Relaxed structures: Na2CdSnSe4

Biaxial strain was applied to Na2CdSnSe4 in the (010) plane. Positive strain is tensile. Indices refer to the conventional cell of the ordered crystal (C2/m). On the hexagonal axes of the simpler crystal in which Cd and Sn aren't told apart, (010) is of the type {11-20}. The atoms and the rest of the lattice relaxed, so that the only stress is the imposed one.

Na2CdSnSe4 (C2/m), relaxed in PBEsol (GPAW):
{"group": "C2/m", "cell": {"a": 14.048, "b": 3.971, "c": 6.911, "beta": 99.91}, "sites": [["Cd", "2a", 0, 0, 0], ["Na", "4i", 0.2482, 0, 0.7578], ["Se", "4i", 0.1091, 0.5, 0.8574], ["Se", "4i", 0.1124, 0, 0.3804], ["Sn", "2d", 0, 0.5, 0.5]]}

Na2CdSnSe4 (C2/m), -0.75% biaxial strain in the (010) plane, relaxed in PBEsol (GPAW):
{"group": "C2/m", "cell": {"a": 13.943, "b": 3.989, "c": 6.859, "beta": 99.91}, "sites": [["Cd", "2a", 0, 0, 0], ["Na", "4i", 0.2486, 0, 0.7581], ["Se", "4i", 0.1099, 0.5, 0.8581], ["Se", "4i", 0.1129, 0, 0.3801], ["Sn", "2d", 0, 0.5, 0.5]]}

Na2CdSnSe4 (C2/m), -1.5% biaxial strain in the (010) plane, relaxed in PBEsol (GPAW):
{"group": "C2/m", "cell": {"a": 13.838, "b": 4.008, "c": 6.807, "beta": 99.91}, "sites": [["Cd", "2a", 0, 0, 0], ["Na", "4i", 0.2489, 0, 0.7582], ["Se", "4i", 0.1107, 0.5, 0.8589], ["Se", "4i", 0.1134, 0, 0.3798], ["Sn", "2d", 0, 0.5, 0.5]]}

Na2CdSnSe4 (C2/m), -2.25% biaxial strain in the (010) plane, relaxed in PBEsol (GPAW):
{"group": "C2/m", "cell": {"a": 13.732, "b": 4.028, "c": 6.756, "beta": 99.91}, "sites": [["Cd", "2a", 0, 0, 0], ["Na", "4i", 0.2491, 0, 0.7582], ["Se", "4i", 0.1115, 0.5, 0.8597], ["Se", "4i", 0.1139, 0, 0.3795], ["Sn", "2d", 0, 0.5, 0.5]]}

Na2CdSnSe4 (C2/m), -2.25% biaxial strain in the (010) plane, other dimensions held, relaxed in PBEsol (GPAW):
{"group": "C2/m", "cell": {"a": 13.732, "b": 3.971, "c": 6.756, "beta": 99.91}, "sites": [["Cd", "2a", 0, 0, 0], ["Na", "4i", 0.2496, 0, 0.7588], ["Se", "4i", 0.1118, 0.5, 0.8598], ["Se", "4i", 0.1146, 0, 0.3803], ["Sn", "2d", 0, 0.5, 0.5]]}
